CaZrCo4Si4 (C2/m)

The starting structure is that of YNi2Ge2 (I4/mmm), with Ge replaced by Si and Ni replaced by Co and Y replaced by equal parts of Ca and Zr in one ordered arrangement.

VASP relaxed the cell in PBEsol, with PBE PAW potentials (Si, Ca_sv, Co, Zr_sv), a 450 eV cutoff, Gaussian smearing of 0.1 eV. A copy was also relaxed with the machine-learned potential PET-OMat-S.

Computing times, on virtual CPUs of a shared server
Method | k-points | One run
PBEsol (VASP) | 10×10×5 | 2.7 min on 12 CPUs
PET-OMat-S | n/a | under 1 s on 1 CPU
One run is the wall time to compute the 10-atom cell from scratch, at fixed geometry with those k-points, plus any analysis of its bands, orbitals and charges, which differs between methods.

The density of states is a broadened average over interpolated bands, and can be 20% or more from the value at the Fermi level itself. The properties listed below are for a state with no moment on Co. The k-mesh alone can make changes of about 3% in the density of states, so its trend here is hardly resolved. A review of the runs doubts the density of states, as the average over energy may be far from the value at the Fermi level itself, and can even change the other way.

The crystal is monoclinic (C2/m). Its primitive cell in extended XYZ format, in Å:
10
Lattice="-1.8933 5.1619 0 1.8933 5.1619 0 0 -2.7478 -7.032" pbc="T T T"
Si 0 1.931 -4.863
Si 0 4.189 -5.75
Si 0 3.387 -1.282
Si 0 5.645 -2.169
Ca 0 -1.374 -3.516
Co 0 0.146 -6.171
Co 0 6.003 -4.412
Co 0 1.573 -2.62
Co 0 7.43 -0.861
Zr 0 0 0

Property | Method and value
Formation energy (eV/atom) | PBEsol gives −0.765, PET-OMat-S gives −0.695
Volume per atom (Å³) | PBEsol gives 13.75, PET-OMat-S gives 14.20
Bulk modulus (GPa) | PET-OMat-S gives 147
Density of states at E_F (states/eV per atom) | PBEsol gives 0.55

It has no band gap in PBEsol, and the states at the Fermi level are mainly Co d.

At 0 K, PET-OMat-S finds no imaginary vibration in a supercell of 80 atoms.